Relaxed structures: Ta2TiC3

Films of Ta2TiC3 with (100) faces were cut to different thicknesses. Each has the bulk's composition, and bare surfaces. The in-plane lattice was held at the bulk's, and all atoms relaxed.

Ta2TiC3 (C2/m), relaxed in PBEsol (Quantum ESPRESSO):
{"group": "C2/m", "cell": {"a": 13.552, "b": 3.11, "c": 6.214, "beta": 103.3}, "sites": [["C", "2a", 0, 0, 0], ["C", "2c", 0, 0, 0.5], ["C", "4i", 0.1667, 0.5, 0.33], ["C", "4i", 0.1676, 0.5, 0.8372], ["Ta", "4i", 0.0004, 0.5, 0.2459], ["Ta", "4i", 0.1679, 0, 0.5862], ["Ti", "4i", 0.1684, 0, 0.0824]]}

The (100) surface of Ta2TiC3 (C2/m), 6.6 Å film, relaxed in PBEsol (Quantum ESPRESSO):
12
Lattice="3.1097 0 0 0 6.214 0 0 0 17.4469" pbc="T T F"
C 0 0.015 6.478
C 0 3.102 6.478
Ti 1.555 1.559 6.626
Ta 1.555 4.666 6.653
Ta 0 0.065 8.723
C 1.555 1.559 8.723
Ta 0 3.052 8.723
C 1.555 4.666 8.723
Ti 1.555 1.559 10.821
Ta 1.555 4.666 10.794
C 0 0.015 10.969
C 0 3.102 10.969

The (100) surface of Ta2TiC3 (C2/m), 13.2 Å film, relaxed in PBEsol (Quantum ESPRESSO):
24
Lattice="3.1097 0 0 0 6.214 0 0 0 24.049" pbc="T T F"
C 0 0.015 6.485
C 0 3.102 6.487
Ti 1.555 1.557 6.626
Ta 1.555 4.667 6.638
Ta 0 0.053 8.75
C 1.555 1.558 8.722
Ta 0 3.063 8.747
C 1.555 4.664 8.703
C 0 0.023 10.942
Ti 1.555 1.571 10.931
C 0 3.096 10.945
Ta 1.555 4.652 10.917
Ta 0 0.024 13.132
C 1.555 1.58 13.103
Ti 0 3.105 13.118
C 1.555 4.653 13.107
C 0 0.012 15.346
Ta 1.555 1.613 15.302
C 0 3.117 15.327
Ta 1.555 4.622 15.299
Ta 0 0.009 17.411
Ti 0 3.118 17.422
C 1.555 1.573 17.562
C 1.555 4.66 17.564

The (100) surface of Ta2TiC3 (C2/m), 19.8 Å film, relaxed in PBEsol (Quantum ESPRESSO):
36
Lattice="3.1097 0 0 0 6.214 0 0 0 30.651" pbc="T T F"
C 0 0.014 6.495
C 0 3.102 6.497
Ti 1.555 1.557 6.631
Ta 1.555 4.666 6.645
C 1.555 1.558 8.727
C 1.555 4.663 8.707
Ta 0 0.058 8.765
Ta 0 3.058 8.76
C 0 0.023 10.939
Ti 1.555 1.569 10.943
Ta 1.555 4.654 10.926
C 0 3.097 10.951
Ta 0 0.026 13.114
C 1.555 1.584 13.113
Ti 0 3.102 13.106
C 1.555 4.649 13.117
C 0 0.01 15.326
Ta 1.555 1.589 15.328
C 0 3.117 15.326
Ta 1.555 4.645 15.323
C 1.555 1.585 17.534
Ti 0 3.132 17.545
C 1.555 4.65 17.538
Ta 0 6.208 17.537
Ta 1.555 1.58 19.725
C 0 3.137 19.7
Ti 1.555 4.665 19.708
C 0 6.211 19.712
C 1.555 1.571 21.944
Ta 0 3.177 21.891
C 1.555 4.676 21.924
Ta 0 6.176 21.886
Ta 1.555 1.568 24.006
Ti 1.555 4.677 24.02
C 0 0.006 24.156
C 0 3.132 24.154
